Relaxed structures: CaZnP

Superlattices of CaZnP and CaCdP were built with (100) interfaces. Each has n planes of Zn and then n of Cd, and n was varied. Indices refer to the conventional cell of the ordered crystal (C2/m). Each stands free: its atoms and lattice relaxed, so the two kinds of layer share one in-plane lattice. The two pure crystals are given unstrained, in the same structure.

CaZnP (C2/m), relaxed in PBEsol (VASP):
{"group": "C2/m", "cell": {"a": 9.725, "b": 4.04, "c": 6.385, "beta": 100.75}, "sites": [["Ca", "4i", 0.1201, 0, 0.2914], ["P", "4i", 0.1758, 0, 0.7508], ["Zn", "4i", 0.116, 0.5, 0.9335]]}

CaZnP (C2/m), relaxed in SCAN (GPAW):
{"group": "C2/m", "cell": {"a": 9.782, "b": 4.066, "c": 6.421, "beta": 100.58}, "sites": [["Ca", "4i", 0.1207, 0, 0.2919], ["P", "4i", 0.1755, 0, 0.753], ["Zn", "4i", 0.1143, 0.5, 0.9337]]}

CaZnP (C2/m), relaxed in BLYP+D3(BJ) (SIESTA):
{"group": "C2/m", "cell": {"a": 9.66, "b": 4.017, "c": 6.399, "beta": 100.8}, "sites": [["Ca", "4i", 0.1199, 0, 0.294], ["P", "4i", 0.1757, 0, 0.744], ["Zn", "4i", 0.1137, 0.5, 0.9332]]}

Ca2ZnCdP2 (Cm), 1 + 1 superlattice, relaxed in PBEsol (VASP):
{"group": "Cm", "cell": {"a": 9.858, "b": 4.089, "c": 6.673, "beta": 101.2}, "sites": [["Ca", "2a", 0.1216, 0, 0.3035], ["Ca", "2a", 0.3815, 0.5, 0.6994], ["Cd", "2a", 0.1117, 0.5, 0.935], ["P", "2a", 0.1839, 0, 0.7357], ["P", "2a", 0.328, 0.5, 0.2588], ["Zn", "2a", 0.3734, 0, 0.0675]]}

Ca2ZnCdP2 (Cm), 1 + 1 superlattice, relaxed in r2SCAN (VASP):
{"group": "Cm", "cell": {"a": 9.962, "b": 4.131, "c": 6.749, "beta": 101.17}, "sites": [["Ca", "2a", 0.1221, 0, 0.3049], ["Ca", "2a", 0.3808, 0.5, 0.6977], ["Cd", "2a", 0.1107, 0.5, 0.9347], ["P", "2a", 0.1839, 0, 0.7369], ["P", "2a", 0.3281, 0.5, 0.2576], ["Zn", "2a", 0.3743, 0, 0.0682]]}

Ca2ZnCdP2 (Cm), 1 + 1 superlattice, relaxed in SCAN (GPAW):
{"group": "Cm", "cell": {"a": 9.931, "b": 4.119, "c": 6.702, "beta": 101.11}, "sites": [["Ca", "2a", 0.1225, 0, 0.3035], ["Ca", "2a", 0.381, 0.5, 0.6994], ["Cd", "2a", 0.1094, 0.5, 0.9352], ["P", "2a", 0.1837, 0, 0.7381], ["P", "2a", 0.3287, 0.5, 0.2564], ["Zn", "2a", 0.3747, 0, 0.0674]]}

Ca2ZnCdP2 (Cm), 1 + 1 superlattice, relaxed in BLYP+D3(BJ) (SIESTA):
{"group": "Cm", "cell": {"a": 9.813, "b": 4.074, "c": 6.672, "beta": 101.22}, "sites": [["Ca", "2a", 0.1208, 0, 0.3035], ["Ca", "2a", 0.3818, 0.5, 0.6978], ["Cd", "2a", 0.1094, 0.5, 0.9346], ["P", "2a", 0.1839, 0, 0.7298], ["P", "2a", 0.3284, 0.5, 0.2649], ["Zn", "2a", 0.3756, 0, 0.0695]]}

Ca2ZnCdP2 (P2/m), 2 + 2 superlattice, relaxed in PBEsol (VASP):
{"group": "P2/m", "cell": {"a": 6.664, "b": 4.097, "c": 9.883, "beta": 101.2}, "sites": [["Ca", "2m", 0.2993, 0, 0.1165], ["Ca", "2n", 0.3013, 0.5, 0.6236], ["Cd", "2m", 0.0732, 0, 0.3797], ["P", "2m", 0.2538, 0, 0.8286], ["P", "2n", 0.2706, 0.5, 0.3149], ["Zn", "2n", 0.0625, 0.5, 0.8837]]}

Ca2ZnCdP2 (P2/m), 2 + 2 superlattice, relaxed in r2SCAN (VASP):
{"group": "P2/m", "cell": {"a": 6.743, "b": 4.138, "c": 9.984, "beta": 101.13}, "sites": [["Ca", "2m", 0.3016, 0, 0.1172], ["Ca", "2n", 0.3027, 0.5, 0.6246], ["Cd", "2m", 0.0737, 0, 0.3805], ["P", "2m", 0.2519, 0, 0.8289], ["P", "2n", 0.27, 0.5, 0.3149], ["Zn", "2n", 0.0625, 0.5, 0.8849]]}

CaCdP (C2/m), relaxed in PBEsol (VASP):
{"group": "C2/m", "cell": {"a": 9.954, "b": 4.151, "c": 6.931, "beta": 101.53}, "sites": [["Ca", "4i", 0.1192, 0, 0.3085], ["Cd", "4i", 0.1216, 0.5, 0.932], ["P", "4i", 0.1792, 0, 0.7263]]}

CaCdP (C2/m), relaxed in r2SCAN (VASP):
{"group": "C2/m", "cell": {"a": 10.061, "b": 4.199, "c": 7.023, "beta": 101.5}, "sites": [["Ca", "4i", 0.1201, 0, 0.3109], ["Cd", "4i", 0.1206, 0.5, 0.9315], ["P", "4i", 0.1793, 0, 0.7276]]}

CaCdP (C2/m), relaxed in BLYP+D3(BJ) (SIESTA):
{"group": "C2/m", "cell": {"a": 9.943, "b": 4.142, "c": 6.924, "beta": 101.62}, "sites": [["Ca", "4i", 0.1181, 0, 0.3073], ["Cd", "4i", 0.1194, 0.5, 0.9294], ["P", "4i", 0.1794, 0, 0.7201]]}
